Relaxed structures: LaFe2Si

In LaFe2Si, a fraction x of the Si atoms was replaced by Ge. Every composition used one cell of 12 atoms with 3 of these sites, and the atoms and the lattice relaxed.

LaFe2Si (C2/m), spin-polarized, relaxed in r2SCAN:
{"group": "C2/m", "cell": {"a": 7.103, "b": 4.101, "c": 5.68, "beta": 114.61}, "sites": [["Fe", "4i", 0.1857, 0, 0.557], ["La", "2a", 0, 0, 0], ["Si", "2d", 0, 0.5, 0.5]]}

LaFe2Si (started in C2/m), spin-polarized, relaxed in PBEsol (doubtful: it relaxed to a cell whose proportions differ from the given one's by over 8%):
{"group": "R-3m", "cell": {"a": 4.045, "c": 15.035}, "sites": [["Fe", "6c", 0, 0, 0.1824], ["La", "3a", 0, 0, 0], ["Si", "3b", 0, 0, 0.5]]}

LaFe2Si (C2/m), spin-polarized, relaxed in r2SCAN+rVV10:
{"group": "C2/m", "cell": {"a": 7.082, "b": 4.089, "c": 5.648, "beta": 114.69}, "sites": [["Fe", "4i", 0.186, 0, 0.5581], ["La", "2a", 0, 0, 0], ["Si", "2d", 0, 0.5, 0.5]]}

La3Fe6Si2Ge (C2/m), spin-polarized, relaxed in PBEsol (doubtful: it relaxed to a cell whose proportions differ from the given one's by over 8%):
{"group": "C2/m", "cell": {"a": 7.052, "b": 12.215, "c": 5.525, "beta": 115.18}, "sites": [["Fe", "4i", 0.1785, 0.5, 0.5469], ["Fe", "8j", 0.1842, 0.1686, 0.547], ["Ge", "2c", 0, 0, 0.5], ["La", "2b", 0, 0.5, 0], ["La", "4g", 0, 0.1675, 0], ["Si", "4h", 0, 0.3334, 0.5]]}

La3Fe6Si2Ge (C2/m), spin-polarized, relaxed in r2SCAN+rVV10:
{"group": "C2/m", "cell": {"a": 7.144, "b": 12.376, "c": 5.641, "beta": 114.99}, "sites": [["Fe", "4i", 0.1815, 0.5, 0.5564], ["Fe", "8j", 0.1879, 0.1687, 0.558], ["Ge", "2c", 0, 0, 0.5], ["La", "2b", 0, 0.5, 0], ["La", "4g", 0, 0.1672, 0], ["Si", "4h", 0, 0.3333, 0.5]]}

La3Fe6Si2Ge (C2/m), spin-polarized, relaxed in HSE06 (doubtful):
{"group": "C2/m", "cell": {"a": 7.333, "b": 12.683, "c": 5.746, "beta": 114.88}, "sites": [["Fe", "4i", 0.1836, 0.5, 0.5665], ["Fe", "8j", 0.1904, 0.1692, 0.5643], ["Ge", "2c", 0, 0, 0.5], ["La", "2b", 0, 0.5, 0], ["La", "4g", 0, 0.1669, 0], ["Si", "4h", 0, 0.3333, 0.5]]}

La3Fe6SiGe2 (C2/m), spin-polarized, relaxed in PBEsol (doubtful: it relaxed to a cell whose proportions differ from the given one's by over 8%):
{"group": "C2/m", "cell": {"a": 7.099, "b": 12.294, "c": 5.522, "beta": 115.38}, "sites": [["Fe", "4i", 0.1868, 0, 0.5467], ["Fe", "8j", 0.1799, 0.3356, 0.5466], ["Ge", "4h", 0, 0.1667, 0.5], ["La", "2a", 0, 0, 0], ["La", "4g", 0, 0.3342, 0], ["Si", "2d", 0, 0.5, 0.5]]}

LaFe2Ge (R-3m), spin-polarized, relaxed in r2SCAN (doubtful: two programs disagree under PBEsol):
{"group": "R-3m", "cell": {"a": 4.215, "c": 15.294}, "sites": [["Fe", "6c", 0, 0, 0.1849], ["Ge", "3b", 0, 0, 0.5], ["La", "3a", 0, 0, 0]]}

LaFe2Ge (started in R-3m), spin-polarized, relaxed in PBEsol (doubtful: it relaxed to a cell whose proportions differ from the given one's by over 8%):
{"group": "C2/m", "cell": {"a": 7.144, "b": 4.125, "c": 5.521, "beta": 115.57}, "sites": [["Fe", "4i", 0.182, 0, 0.5461], ["Ge", "2d", 0, 0.5, 0.5], ["La", "2a", 0, 0, 0]]}

LaFe2Ge (started in R-3m), spin-polarized, relaxed in HSE06:
{"group": "C2/m", "cell": {"a": 7.441, "b": 4.295, "c": 5.749, "beta": 115.55}, "sites": [["Fe", "4i", 0.1884, 0, 0.5649], ["Ge", "2d", 0, 0.5, 0.5], ["La", "2a", 0, 0, 0]]}
